La2YScO6 (Pm)

The starting structure is that of La2O3 (P-3m1), with 1/4 of the La replaced by Sc and 1/4 of the La replaced by Y in one ordered arrangement.

PBE: plane-wave DFT (our DFT code), gave the structure
B3LYP: hybrid DFT (VASP), at the PBE geometry
SevenNet-l3i5: machine-learned potential, relaxed for itself

Computing times, on virtual CPUs of a shared Intel Xeon (Granite Rapids) server
Method | k-points | One run
PBE (our DFT code) | 4×7×5 | 2.7 min on 1 CPU
r2SCAN (VASP) | 4×7×5 | not given
B3LYP (VASP) | 2×4×3 | not given
SevenNet-l3i5 | n/a | 1.1 s on 1 CPU
One run is the wall time to compute the 10-atom cell from scratch, at fixed geometry with those k-points, plus any analysis of its bands, orbitals and charges, which differs between methods.

{"space_group": "Pm (No. 6)", "abc_angstrom": [6.348, 4.04, 6.833], "angles": [90, 105.57, 90], "sites": [["O", "1b", 0.8127, 0.5, 0.6355], ["O", "1a", 0.6743, 0, 0.3663], ["O", "1a", 0.0502, 0, 0.8956], ["O", "1a", 0.4287, 0, 0.6835], ["O", "1b", 0.1113, 0.5, 0.3512], ["O", "1b", 0.4219, 0.5, 0.0958], ["Sc", "1a", 0.7426, 0, 0.6828], ["Y", "1b", 0.7592, 0.5, 0.3009], ["La", "1a", 0.2713, 0, 0.2351], ["La", "1b", 0.2277, 0.5, 0.7534]]}

Property | PBE | B3LYP | SevenNet-l3i5
Band gap (eV) | 3.48 | 5.21 | n/a
Formation energy (eV/atom) | −3.417 | n/a | −3.431
Volume per atom (Å³) | 16.88 | n/a | 17.02
Bulk modulus (GPa) | 58 | n/a | 50
Shear modulus (GPa) | 28 | n/a | 23
Highest TO phonon at Γ (cm⁻¹) | 570 | n/a | 575

In PBE the gap is indirect; the valence edge is mainly O p. LDA in the program VASP has no result, as its relaxation didn't settle in 14 steps. r2SCAN in our DFT code has no result, as its relaxation didn't settle in 14 steps.

At 0 K, PBE finds no imaginary vibration at the zone centre.